Crystal record: MnGeO2 (P4mm)

MnGeO2 was derived from SnGeO2 (Cmc21; itself made from SnO by substitution) by replacing Sn by Pt, then replacing Pt by Mn.

How was it computed?
Structure relaxed by rev-vdW-DF2 in the program VASP. Also run on that structure: LDA+U (GPAW; U = 3.9 eV on Mn 3d).

Computing times, on virtual CPUs of a shared server
Method | k-points | One run
rev-vdW-DF2 (VASP) | 10×10×11 | not given
LDA+U (GPAW) | 10×10×11 | 2.1 min on 2 CPUs
One run is the wall time to compute the 4-atom cell from scratch, at fixed geometry with those k-points, plus any analysis of its bands, orbitals and charges, which differs between methods.

A machine-learned potential finds that this structure, once disturbed, distorts and gains at least 214 meV per atom. The density of states is a broadened average over interpolated bands, and can be 20% or more from the value at the Fermi level itself. rev-vdW-DF2 often misses the gap of magnetic compounds like this one. The formation energy's elemental references include antiferromagnetic fcc Mn. The Fermi velocity is from interpolated bands, which at times puts it 10 to 20% too low. Bulk MnGeO2 was computed with parallel spins. At its relaxed geometry under rev-vdW-DF2, the lower of two antiparallel starts ends within 15 meV per magnetic atom, so the true order is left open.

Where are the atoms?
The crystal is tetragonal (P4mm). Its primitive cell in extended XYZ format, in Å:
4
Lattice="2.7037 -2.7037 0 2.7037 2.7037 0 0 0 3.7325" pbc="T T T"
O 1.352 1.352 1.673
O 1.352 -1.352 1.673
Ge 2.704 0 2.75
Mn 0 0 1.369

What does the calculation predict?
Formation energy (eV/atom): rev-vdW-DF2 gives −1.171
Spin moment per atom (μB): rev-vdW-DF2 gives 0.92, LDA+U gives 1.11
Volume per atom (Å³): rev-vdW-DF2 gives 13.64
Density of states at E_F (states/eV per atom): rev-vdW-DF2 gives 0.32, LDA+U gives 0.25
Mean Fermi velocity (10⁵ m/s): rev-vdW-DF2 gives 3.6, LDA+U gives 4.1

It has no band gap in rev-vdW-DF2, and the states at the Fermi level are mainly Mn d.